Relaxed structures: MoPt2Au2

A uniaxial stress strained MoPt2Au2 along [1-100]. Positive strain is tensile. Indices refer to the conventional cell of the ordered crystal (P-3m1). The atoms and the rest of the lattice relaxed, so that the only stress is the imposed one.

MoPt2Au2 (P-3m1), relaxed in vdW-DF3-opt1 (Quantum ESPRESSO):
{"group": "P-3m1", "cell": {"a": 2.808, "c": 11.755}, "sites": [["Au", "2d", "1/3", "2/3", 0.607], ["Mo", "1a", 0, 0, 0], ["Pt", "2d", "1/3", "2/3", 0.1855]]}

MoPt2Au2 (P-3m1), relaxed in HISS (our DFT code):
{"group": "P-3m1", "cell": {"a": 2.787, "c": 11.863}, "sites": [["Au", "2d", "1/3", "2/3", 0.6073], ["Mo", "1a", 0, 0, 0], ["Pt", "2d", "1/3", "2/3", 0.1846]]}

MoPt2Au2 (P-3m1), -1% uniaxial strain along [1-100], relaxed in r2SCAN (our DFT code):
{"group": "C2/m", "cell": {"a": 4.819, "b": 2.831, "c": 11.887, "beta": 90.17}, "sites": [["Au", "4i", 0.17, 0.5, 0.6081], ["Mo", "2a", 0, 0, 0], ["Pt", "4i", 0.1647, 0.5, 0.1842]]}

MoPt2Au2 (P-3m1), -1% uniaxial strain along [1-100], relaxed in PBEsol (our DFT code):
{"group": "C2/m", "cell": {"a": 4.793, "b": 2.817, "c": 11.72, "beta": 90.16}, "sites": [["Au", "4i", 0.1707, 0.5, 0.6068], ["Mo", "2a", 0, 0, 0], ["Pt", "4i", 0.1647, 0.5, 0.1859]]}

MoPt2Au2 (P-3m1), -1% uniaxial strain along [1-100], relaxed in vdW-DF3-opt1 (Quantum ESPRESSO):
{"group": "C2/m", "cell": {"a": 4.816, "b": 2.829, "c": 11.767, "beta": 90.17}, "sites": [["Au", "4i", 0.1705, 0.5, 0.6071], ["Mo", "2a", 0, 0, 0], ["Pt", "4i", 0.1648, 0.5, 0.1854]]}

MoPt2Au2 (P-3m1), -1% uniaxial strain along [1-100], relaxed in HISS (our DFT code):
{"group": "C2/m", "cell": {"a": 4.78, "b": 2.801, "c": 11.887, "beta": 90.13}, "sites": [["Au", "4i", 0.1692, 0.5, 0.6074], ["Mo", "2a", 0, 0, 0], ["Pt", "4i", 0.1659, 0.5, 0.1845]]}

MoPt2Au2 (P-3m1), +1% uniaxial strain along [1-100], relaxed in r2SCAN (our DFT code):
{"group": "C2/m", "cell": {"a": 4.917, "b": 2.792, "c": 11.848, "beta": 90.15}, "sites": [["Au", "4i", 0.1633, 0.5, 0.3921], ["Mo", "2a", 0, 0, 0], ["Pt", "4i", 0.1688, 0.5, 0.8156]]}

MoPt2Au2 (P-3m1), +1% uniaxial strain along [1-100], relaxed in PBEsol (our DFT code):
{"group": "C2/m", "cell": {"a": 4.89, "b": 2.779, "c": 11.685, "beta": 90.16}, "sites": [["Au", "4i", 0.1634, 0.5, 0.3933], ["Mo", "2a", 0, 0, 0], ["Pt", "4i", 0.1684, 0.5, 0.814]]}

MoPt2Au2 (P-3m1), +1% uniaxial strain along [1-100], relaxed in vdW-DF3-opt1 (Quantum ESPRESSO):
{"group": "C2/m", "cell": {"a": 4.913, "b": 2.79, "c": 11.733, "beta": 90.15}, "sites": [["Au", "4i", 0.1631, 0.5, 0.393], ["Mo", "2a", 0, 0, 0], ["Pt", "4i", 0.1686, 0.5, 0.8144]]}

MoPt2Au2 (P-3m1), +1% uniaxial strain along [1-100], relaxed in HISS (our DFT code):
{"group": "C2/m", "cell": {"a": 4.876, "b": 2.775, "c": 11.834, "beta": 90.12}, "sites": [["Au", "4i", 0.1643, 0.5, 0.3928], ["Mo", "2a", 0, 0, 0], ["Pt", "4i", 0.1678, 0.5, 0.8152]]}

MoPt2Au2 (P-3m1), +2% uniaxial strain along [1-100], relaxed in r2SCAN (our DFT code):
{"group": "C2/m", "cell": {"a": 4.966, "b": 2.776, "c": 11.821, "beta": 90.28}, "sites": [["Au", "4i", 0.1604, 0.5, 0.3923], ["Mo", "2a", 0, 0, 0], ["Pt", "4i", 0.1711, 0.5, 0.8155]]}

MoPt2Au2 (P-3m1), +2% uniaxial strain along [1-100], relaxed in PBEsol (our DFT code):
{"group": "C2/m", "cell": {"a": 4.939, "b": 2.762, "c": 11.659, "beta": 90.34}, "sites": [["Au", "4i", 0.1606, 0.5, 0.3934], ["Mo", "2a", 0, 0, 0], ["Pt", "4i", 0.1702, 0.5, 0.8139]]}

MoPt2Au2 (P-3m1), +2% uniaxial strain along [1-100], relaxed in vdW-DF3-opt1 (Quantum ESPRESSO):
{"group": "C2/m", "cell": {"a": 4.962, "b": 2.773, "c": 11.708, "beta": 90.31}, "sites": [["Au", "4i", 0.16, 0.5, 0.3932], ["Mo", "2a", 0, 0, 0], ["Pt", "4i", 0.1706, 0.5, 0.8144]]}

MoPt2Au2 (P-3m1), +2% uniaxial strain along [1-100], relaxed in HISS (our DFT code):
{"group": "C2/m", "cell": {"a": 4.925, "b": 2.753, "c": 11.808, "beta": 90.39}, "sites": [["Au", "4i", 0.1602, 0.5, 0.3927], ["Mo", "2a", 0, 0, 0], ["Pt", "4i", 0.1719, 0.5, 0.8154]]}

MoPt2Au2 (P-3m1), +2% uniaxial strain along [1-100], relaxed in HSE06 (our DFT code):
{"group": "C2/m", "cell": {"a": 4.941, "b": 2.768, "c": 11.79, "beta": 90.32}, "sites": [["Au", "4i", 0.1611, 0.5, 0.3926], ["Mo", "2a", 0, 0, 0], ["Pt", "4i", 0.1711, 0.5, 0.8154]]}

MoPt2Au2 (P-3m1), +2% uniaxial strain along [1-100], other dimensions held, relaxed in r2SCAN (our DFT code):
{"group": "C2/m", "cell": {"a": 4.966, "b": 2.811, "c": 11.873, "beta": 90.0}, "sites": [["Au", "4i", 0.1625, 0.5, 0.3917], ["Mo", "2a", 0, 0, 0], ["Pt", "4i", 0.1707, 0.5, 0.8164]]}

MoPt2Au2 (P-3m1), +2% uniaxial strain along [1-100], other dimensions held, relaxed in PBEsol (our DFT code):
{"group": "C2/m", "cell": {"a": 4.939, "b": 2.795, "c": 11.709, "beta": 90.0}, "sites": [["Au", "4i", 0.1622, 0.5, 0.3929], ["Mo", "2a", 0, 0, 0], ["Pt", "4i", 0.1704, 0.5, 0.8146]]}

MoPt2Au2 (P-3m1), +2% uniaxial strain along [1-100], other dimensions held, relaxed in vdW-DF3-opt1 (Quantum ESPRESSO):
{"group": "C2/m", "cell": {"a": 4.961, "b": 2.808, "c": 11.754, "beta": 90.0}, "sites": [["Au", "4i", 0.1616, 0.5, 0.3927], ["Mo", "2a", 0, 0, 0], ["Pt", "4i", 0.1705, 0.5, 0.8151]]}

MoPt2Au2 (P-3m1), +2% uniaxial strain along [1-100], other dimensions held, relaxed in HISS (our DFT code):
{"group": "C2/m", "cell": {"a": 4.925, "b": 2.787, "c": 11.864, "beta": 90.0}, "sites": [["Au", "4i", 0.1623, 0.5, 0.3923], ["Mo", "2a", 0, 0, 0], ["Pt", "4i", 0.1705, 0.5, 0.816]]}
